AlVO2Se2 (Cmmm)

This crystal was built from AlTaO2Se2 (Cmmm; itself made from VO2 by substitution) by replacing Ta by V.

How was it computed?
Structure relaxed by PBEsol in the program VASP. Also run on that structure: TPSS (VASP). Relaxed separately: the machine-learned potential PET-OMat-S.

Computing times, on virtual CPUs of a shared server
Method | k-points | One run
PBEsol (VASP) | 7×7×11 | 3.7 min on 1 CPU
TPSS (VASP) | 7×7×11 | 9.5 min on 1 CPU
PET-OMat-S | n/a | under 1 s on 1 CPU
One run is the wall time to compute the 6-atom cell from scratch, at fixed geometry with those k-points, plus any analysis of its bands, orbitals and charges, which differs between methods.

A machine-learned potential finds that this structure, once disturbed, distorts and gains at least 122 meV per atom. The density of states is a broadened average over interpolated bands, and can be 20% or more from the value at the Fermi level itself. Bulk AlVO2Se2 was computed with parallel spins. At its relaxed geometry under PBEsol, the lower of two antiparallel starts ends about 15 meV per magnetic atom higher, and no other order was tried.

Where are the atoms?
data_AlVO2Se2
_symmetry_space_group_name_H-M 'Cmmm'
_symmetry_Int_Tables_number 65
_cell_length_a 5.9
_cell_length_b 9.082
_cell_length_c 3.197
_cell_angle_alpha 90
_cell_angle_beta 90
_cell_angle_gamma 90
loop_
_atom_site_label
_atom_site_fract_x
_atom_site_fract_y
_atom_site_fract_z
O1 0.301 0 0
Al1 0 0 0
Se1 0 0.2259 0.5
V1 0 0.5 0.5

What is known of its stability?
At 0 K, PET-OMat-S finds it unstable, with imaginary vibration at the zone centre (down to 86i cm⁻¹).

What does the calculation predict?
Property | Method and value
Formation energy (eV/atom) | PBEsol gives −1.385
Spin moment per atom (μB) | PBEsol gives 0.22, TPSS gives 0.23
Volume per atom (Å³) | PBEsol gives 14.28, PET-OMat-S gives 15.50
Density of states at E_F (states/eV per atom) | PBEsol gives 0.61, TPSS gives 0.51

It has no band gap in PBEsol, and the states at the Fermi level are mainly V d.